Crystal record: NiCuAl5 (Cm)

The starting structure is that of Al (Fm-3m), with 1/7 of the Al replaced by Ni and 1/7 of the Al replaced by Cu in one ordered arrangement.

The geometry is from r2SCAN (VASP, 500 eV cutoff) under symmetry constraints. Values from the machine-learned potential SevenNet-l3i5 follow a separate relaxation.

Computing times, on virtual CPUs of a shared Intel Xeon server
Method | k-points | One run
r2SCAN (VASP) | 15×15×7 | not given
r2SCAN (GPAW) | 15×15×7 | 45 min on 8 CPUs
LAK (VASP) | 15×15×7 | not given
SevenNet-l3i5 | n/a | under 1 s on 1 CPU
One run is the wall time to compute the 7-atom cell from scratch, at fixed geometry with those k-points, plus any analysis of its bands, orbitals and charges, which differs between methods.

The properties listed below are for a state with no moment on Ni. The density of states is a broadened average over interpolated bands, and can be 20% or more from the value at the Fermi level itself.

The crystal is monoclinic (Cm). Its primitive cell in POSCAR format:
NiCuAl5
1.0
0 -2.7038 0
-5.9343 1.3519 -0.4288
2.0531 0 -6.072
Al Ni Cu
5 1 1
Direct
0.9545 0.9089 0.9937
0.8538 0.7075 0.5735
0.755 0.51 0.1377
0.5788 0.1576 0.7414
0.142 0.2841 0.4069
0.2636 0.5271 0.8152
0.4524 0.9048 0.3316

At 0 K, SevenNet-l3i5 finds no imaginary vibration in a supercell of 28 atoms.

Method | Formation energy (eV/atom) | Volume per atom (Å³) | Bulk modulus (GPa) | Density of states at E_F (states/eV per atom)
r2SCAN | −0.221 | 14.26 | n/a | 0.32
SevenNet-l3i5 | −0.263 | 14.50 | 104 | n/a

It has no band gap in r2SCAN. The force field EAM has no result, as it relaxes the crystal to another structure.